Relaxed structures: Ti2Co4GaAl

In Ti2Co4GaAl, every Ga atom was replaced by Zn, Ge or In. Each began in the structure of Ti2Co4GaAl, and the atoms and the lattice relaxed within its symmetry.

Ti2Co4GaAl (P4/mmm), spin-polarized, relaxed in PBEsol (VASP):
{"group": "P4/mmm", "cell": {"a": 4.037, "c": 5.863}, "sites": [["Al", "1c", 0.5, 0.5, 0], ["Co", "4i", 0, 0.5, 0.2482], ["Ga", "1d", 0.5, 0.5, 0.5], ["Ti", "1a", 0, 0, 0], ["Ti", "1b", 0, 0, 0.5]]}

Ti2Co4ZnAl (P4/mmm), relaxed in PBEsol (VASP):
{"group": "P4/mmm", "cell": {"a": 3.964, "c": 6.016}, "sites": [["Al", "1c", 0.5, 0.5, 0], ["Co", "4i", 0, 0.5, 0.2456], ["Ti", "1a", 0, 0, 0], ["Ti", "1b", 0, 0, 0.5], ["Zn", "1d", 0.5, 0.5, 0.5]]}

Ti2Co4GeAl (P4/mmm), spin-polarized, relaxed in PBEsol (VASP):
{"group": "P4/mmm", "cell": {"a": 4.005, "c": 5.982}, "sites": [["Al", "1c", 0.5, 0.5, 0], ["Co", "4i", 0, 0.5, 0.2511], ["Ge", "1d", 0.5, 0.5, 0.5], ["Ti", "1a", 0, 0, 0], ["Ti", "1b", 0, 0, 0.5]]}

Ti2Co4InAl (P4/mmm), spin-polarized, relaxed in PBEsol (VASP):
{"group": "P4/mmm", "cell": {"a": 4.107, "c": 6.027}, "sites": [["Al", "1c", 0.5, 0.5, 0], ["Co", "4i", 0, 0.5, 0.2344], ["In", "1d", 0.5, 0.5, 0.5], ["Ti", "1a", 0, 0, 0], ["Ti", "1b", 0, 0, 0.5]]}
